Relaxed structures: Al3B3N4P2

In Al3B3N4P2, every P atom was replaced by As or Sb. Each began in the structure of Al3B3N4P2, and the atoms and the lattice relaxed within its symmetry.

Al3B3N4P2 (Amm2), unstable to distortion according to a learned potential, relaxed in PBE+D3(BJ) (VASP):
{"group": "Amm2", "cell": {"a": 6.703, "b": 2.875, "c": 16.829}, "sites": [["Al", "2a", 0, 0, 0.3252], ["Al", "2a", 0, 0, 0.6645], ["Al", "2b", 0.5, 0, 0.3726], ["B", "2a", 0, 0, 0.9699], ["B", "2b", 0.5, 0, 0.022], ["B", "2b", 0.5, 0, 0.6485], ["N", "2a", 0, 0, 0.2217], ["N", "2a", 0, 0, 0.8856], ["N", "2b", 0.5, 0, 0.1102], ["N", "2b", 0.5, 0, 0.4826], ["P", "2a", 0, 0, 0.5331], ["P", "2b", 0.5, 0, 0.7642]]}

Al3B3N4As2 (Amm2), unstable to distortion according to a learned potential, relaxed in PBE+D3(BJ) (VASP):
{"group": "Amm2", "cell": {"a": 6.656, "b": 2.828, "c": 17.878}, "sites": [["Al", "2a", 0, 0, 0.3163], ["Al", "2a", 0, 0, 0.6616], ["Al", "2b", 0.5, 0, 0.3921], ["As", "2a", 0, 0, 0.5287], ["As", "2b", 0.5, 0, 0.7626], ["B", "2a", 0, 0, 0.9553], ["B", "2b", 0.5, 0, 0.0309], ["B", "2b", 0.5, 0, 0.6488], ["N", "2a", 0, 0, 0.2175], ["N", "2a", 0, 0, 0.8777], ["N", "2b", 0.5, 0, 0.113], ["N", "2b", 0.5, 0, 0.4955]]}

Al3B3N4Sb2 (Amm2), unstable to distortion according to a learned potential, relaxed in PBE+D3(BJ) (VASP):
{"group": "Amm2", "cell": {"a": 6.442, "b": 2.759, "c": 21.758}, "sites": [["Al", "2a", 0, 0, 0.3587], ["Al", "2a", 0, 0, 0.7263], ["Al", "2b", 0.5, 0, 0.5365], ["B", "2a", 0, 0, 0.1121], ["B", "2b", 0.5, 0, 0.3215], ["B", "2b", 0.5, 0, 0.9195], ["N", "2a", 0, 0, 0.1733], ["N", "2a", 0, 0, 0.8074], ["N", "2b", 0.5, 0, 0.4492], ["N", "2b", 0.5, 0, 0.8515], ["Sb", "2a", 0, 0, 0.5268], ["Sb", "2b", 0.5, 0, 0.2172]]}
